Computed properties of MgPbCdCuTe4 (P2/m)

MgPbCdCuTe4 was built from Pb2CdSnTe4 (P2/m) by replacing 50% of the Pb by Mg in an ordered pattern, then replacing Sn by Cu.

r2SCAN: meta-GGA DFT (our DFT code), gave the structure
PBEsol: plane-wave DFT (our DFT code), relaxed for itself
MACE-MPA-0: machine-learned potential, relaxed for itself

Computing times, on virtual CPUs of a shared AMD EPYC server
Method | k-points | One run
r2SCAN (our DFT code) | 5×9×5 | 98 s on 1 CPU
PBEsol (our DFT code) | 5×9×5 | 76 s on 1 CPU
LAK (VASP) | 5×9×5 | not given
TASK (VASP) | 5×9×5 | not given
HSE06 (our DFT code) | 5×9×5 | 2 min on 8 CPUs
MACE-MPA-0 | n/a | under 1 s on 1 CPU
One run is the wall time to compute the 8-atom cell from scratch, at fixed geometry with those k-points, plus any analysis of its bands, orbitals and charges, which differs between methods.

A machine-learned potential finds that this structure, once disturbed, distorts and gains at least 35 meV per atom. The density of states is a broadened average over interpolated bands, and can be 20% or more from the value at the Fermi level itself.

The crystal is monoclinic (P2/m). Its primitive cell in extended XYZ format, in Å:
8
Lattice="7.7713 0 -0.1005 0 4.1514 0 -2.7127 0 7.1476" pbc="T T T"
Cd -1.356 2.076 3.574
Cu 2.529 0 3.524
Te -0.51 0 5.441
Te 5.569 0 1.606
Te 1.449 2.076 2.098
Te 3.609 2.076 4.949
Mg 0 0 0
Pb 3.886 2.076 -0.05

Property | Method and value
Formation energy (eV/atom) | r2SCAN gives −0.362, PBEsol gives −0.250, MACE-MPA-0 gives −0.304
Volume per atom (Å³) | r2SCAN gives 28.68, PBEsol gives 27.33, MACE-MPA-0 gives 29.47
Bulk modulus (GPa) | PBEsol gives 43, MACE-MPA-0 gives 34
Density of states at E_F (states/eV per atom) | r2SCAN gives 0.46, PBEsol gives 0.45
Shear modulus (GPa) | PBEsol gives 20, MACE-MPA-0 gives 15
Debye temperature from elasticity (K) | PBEsol gives 189, MACE-MPA-0 gives 162

It has no band gap in r2SCAN. It has none in HSE06 either.

At 0 K, r2SCAN finds it unstable, with imaginary vibration at the zone centre (down to 79i cm⁻¹).